TiNb2TaC4 (Pmm2)

The starting structure is that of NbC (Fm-3m), with 1/4 of the Nb replaced by Ti and 1/4 of the Nb replaced by Ta in one ordered arrangement.

Structure relaxed by PBEsol in our DFT code. Relaxed separately: the machine-learned potential PET-OMat-S and r2SCAN (our DFT code).

Computing times, on virtual CPUs of a shared AMD EPYC server
Method | k-points | One run
PBEsol (our DFT code) | 12×9×6 | 57 s on 1 CPU
r2SCAN (our DFT code) | 12×9×6 | 86 s on 1 CPU
OFR2 (VASP) | 12×9×6 | not given
HSE06 (our DFT code) | 10×7×5 | 64 s on 4 CPUs
PET-OMat-S | n/a | under 1 s on 1 CPU
PBEsol+DMFT (w2dynamics) | 12×8×6 | not given
One run is the wall time to compute the 8-atom cell from scratch, at fixed geometry with those k-points, plus any analysis of its bands, orbitals and charges, which differs between methods. DMFT's k-points and times are for primitive cells, which can have fewer atoms, and one run covers its bands and all the iterations of its loop.

The formation energy's elemental references include diamond-cubic C. The resistivity is only the part that phonons cause in a perfect, ordered crystal, by the Boltzmann equation with harmonic phonons and no thermal expansion. In tests, half of 74 compounds measured 1.1 to 2 times r2SCAN's value, or 1.2 to 2.1 times PBEsol's, in part from their defects. A quarter measured more, carbides often several times as much, and a few about a third less than was computed. Spin-orbit coupling is left out, and can matter with Ta: in tests with Ta, W, Re, Ir and Pt, leaving it out put the resistivity 4 to 36% low. The mean over directions is the inverse of the mean conductivity, and is near a polycrystal's value.

The crystal is orthorhombic (Pmm2). Its primitive cell in POSCAR format:
TiNb2TaC4
1.0
3.1205 0 0
0 4.4082 0
0 0 6.2437
C Ti Nb Ta
4 1 2 1
Direct
0 0.5 0.4933
0 0.5 0.0059
0.5 0 0.2478
0.5 0 0.7527
0.5 0.5 0.251
0 0 0.4978
0.5 0.5 0.7482
0 0 0.0032

Formation energy (eV/atom): PBEsol gives −0.754, PET-OMat-S gives −0.672, r2SCAN gives −0.830
Volume per atom (Å³): PBEsol gives 10.74, PET-OMat-S gives 11.10, r2SCAN gives 10.95
Resistivity from phonons at 300 K (mean over directions), in μΩ cm: PBEsol gives 18.9, r2SCAN gives 24.1
Bulk modulus (GPa): PBEsol gives 314, PET-OMat-S gives 288

It has no band gap in PBEsol. It has none in HSE06 either. Dynamical mean-field theory (PBEsol+DMFT in w2dynamics; U = 3 eV and J = 0.48 eV on Nb d; U = 3.7 eV and J = 0.57 eV on Ti d) describes the paramagnet at 600 K. Such results depend on U and J. The paramagnet is a Fermi liquid. It has a mass enhancement of 1.0 and no large unscreened d moment.

At 0 K, PBEsol finds no imaginary vibration in a supercell of 192 atoms.